CsAlTe2 (Immm)

The starting structure is a calculated one from the Open Quantum Materials Database.

Structure relaxed by HSE06 in the program VASP. Also run on that structure: MS1 (VASP). Relaxed separately: r2SCAN (VASP) and the machine-learned potential MACE-MPA-0.

Computing times, on virtual CPUs of a shared Intel Xeon server
Method | k-points | One run
HSE06 (VASP) | 3×3×3 | 4.6 min on 8 CPUs
r2SCAN (VASP) | 5×5×5 | 5.3 min on 2 CPUs
MS1 (VASP) | 5×5×5 | 7.5 min on 1 CPU
DSH (VASP) | 3×3×3 | 3.9 min on 8 CPUs
MACE-MPA-0 | n/a | under 1 s on 1 CPU
One run is the wall time to compute the 8-atom cell from scratch, at fixed geometry with those k-points, plus any analysis of its bands, orbitals and charges, which differs between methods. One run of DSH (VASP) leaves out the run for its permittivity. Semilocal runs correct the energies, forces and stresses of HSE06 (VASP) for a coarse k-mesh, and a single run's time leaves them out.

A machine-learned potential finds that this structure, once disturbed, distorts and gains at least 8 meV per atom. Spin-orbit coupling is left out of the properties listed below, though the crystal holds Te. MS1 is a meta-GGA “made simple”, with one fitted parameter. MS1 typically makes a semiconductor's gap 0.6 eV too narrow. The HSE06 k-mesh is coarse, which can put its gap about 0.05 eV off.

The crystal is orthorhombic (Immm). Its primitive cell in POSCAR format:
CsAlTe2
1.0
-3.2857 4.0468 6.613
3.2857 -4.0468 6.613
3.2857 4.0468 -6.613
Al Te Cs
2 4 2
Direct
0 0.2464 0.2464
0 0.7536 0.7536
0.2527 0 0.2527
0.7473 0 0.7473
0.1539 0.6539 0.5
0.8461 0.3461 0.5
0.3068 0.3068 0
0.6932 0.6932 0

Al has 4 Te at 2.61 to 2.63 Å.

Property | Method and value
Band gap (eV) | HSE06 gives 2.39, r2SCAN gives 1.96, MS1 gives 2.12
Formation energy (eV/atom) | HSE06 gives −0.970, r2SCAN gives −1.001, MACE-MPA-0 gives −0.848
Volume per atom (Å³) | HSE06 gives 43.96, r2SCAN gives 42.79, MACE-MPA-0 gives 42.62
Harmonic-mean electron mass (m_e) | r2SCAN gives 0.513, MS1 gives 0.533
Harmonic-mean hole mass (m_e) | r2SCAN gives 0.81, MS1 gives 0.91

In HSE06 the gap is indirect; the valence edge is mainly Te p. The hybrid DSH in the program VASP disagrees on the band gap, giving 3.08 eV.

At 0 K, MACE-MPA-0 finds a vibration that is very soft or unstable.